Hexagonal KBe3MnF9 from first principles

The starting structure is that of KBe3ZnF9 (P-6c2), with Zn replaced by Mn.

VASP relaxed the atoms and the lattice in PBE+U, with PBE PAW potentials (Be, F, K_sv, Mn_pv), a 520 eV cutoff, Gaussian smearing of 0.05 eV, U = 3.9 eV on Mn d and 4×4×2 k-points along the computed cell's own vectors. r2SCAN was run once at that geometry, with no U, from the same starting spins. The spins are collinear and spin–orbit coupling is left out, so no moment has an orbital part. An atom's moment is the part within a sphere round it, so the atoms' moments needn't add up to the cell's. In a test, such moments on V to Ni lay typically 0.2 to 0.4 μB from measured ordered moments. In a test, a search of spin orders like the one below ended with antiparallel spins for three in four known antiferromagnets, and with parallel ones for seven in eight ferromagnets.

Computing times, on virtual CPUs of a shared Intel Xeon server
Method | k-points | Work | Runs | Total CPU time
PBE+U (VASP) | 4×4×2 | 1 cell of 28 atoms, relaxed | 3 | 55 min
r2SCAN (VASP) | 4×4×2 | 1 cell of 28 atoms, fixed geometry | 1 | 72 min
A total includes any relaxation, mostly from another method's geometry, and further runs for band edges, spin states, other properties or references, whose cells and meshes can differ.

The PBE+U formation energy is against the pure elements, each relaxed by the same method but with no U on Mn. It includes the fitted corrections of Wang et al. (2021) that the Materials Project uses: −0.462 eV for each F and −1.668 eV for each Mn. In a test on known compounds, such values lay typically 0.05 eV per atom from measured enthalpies, and over 0.18 in one case of ten. It doesn't show whether the crystal is stable against other compounds.

The crystal is hexagonal (P-6c2). Its 28-atom cell in JSON:
{"lattice_angstrom": [[6.7607, 0.0, 0.0], [-3.3803, 5.8549, 0.0], [0.0, 0.0, 9.9361]], "species": ["Be", "Be", "Be", "Be", "Be", "Be", "F", "F", "F", "F", "F", "F", "F", "F", "F", "F", "F", "F", "F", "F", "F", "F", "F", "F", "K", "K", "Mn", "Mn"], "fractional": [[0.2205, 0.9497, 0.25], [0.2205, 0.2708, 0.75], [0.7292, 0.9497, 0.75], [0.0503, 0.7795, 0.75], [0.0503, 0.2708, 0.25], [0.7292, 0.7795, 0.25], [0.0676, 0.6611, 0.6208], [0.5935, 0.9324, 0.6208], [0.3389, 0.4065, 0.6208], [0.3389, 0.9324, 0.3792], [0.2363, 0.193, 0.25], [0.9568, 0.7637, 0.25], [0.8069, 0.0432, 0.25], [0.8069, 0.7637, 0.75], [0.9568, 0.193, 0.75], [0.2363, 0.0432, 0.75], [0.3389, 0.9324, 0.1208], [0.5935, 0.6611, 0.3792], [0.0676, 0.4065, 0.3792], [0.0676, 0.4065, 0.1208], [0.5935, 0.6611, 0.1208], [0.0676, 0.6611, 0.8792], [0.5935, 0.9324, 0.8792], [0.3389, 0.4065, 0.8792], [0.6667, 0.3333, 0.0], [0.6667, 0.3333, 0.5], [0.3333, 0.6667, 0.0], [0.3333, 0.6667, 0.5]]}

Spin moments in μB, in the same order of atoms:
PBE+U: 0.00 0.00 0.00 0.00 0.00 0.00 0.02 0.02 0.02 0.02 0.00 0.00 0.00 0.00 0.00 0.00 0.02 0.02 0.02 0.02 0.02 0.02 0.02 0.02 0.00 0.00 4.69 4.69
r2SCAN: 0.00 0.00 0.00 0.00 0.00 0.00 0.02 0.02 0.02 0.02 0.00 0.00 0.00 0.00 0.00 0.00 0.02 0.02 0.02 0.02 0.02 0.02 0.02 0.02 0.00 0.00 4.65 4.65

Net spin moment of the 28-atom cell: PBE+U gives 10.00 μB, r2SCAN gives 10.00 μB
Formation energy: PBE+U gives −3.411 eV/atom
Volume: PBE+U gives 14.05 Å³ per atom

In PBE+U the state given has parallel spins, and a gap at the computed k-points. Its spins started with sizes of 5 μB on Mn. The crystal was first relaxed from a start with parallel spins, and one other pattern of signs was then tried at that geometry. The first state is the one given. The other had antiparallel spins that cancel, and lay within 1 meV per atom of Mn of it, above or below. So small a difference leaves the true order open. The relaxation kept the symmetry of the atoms and their starting spins. Any distortions of under 0.02 Å were then averaged out.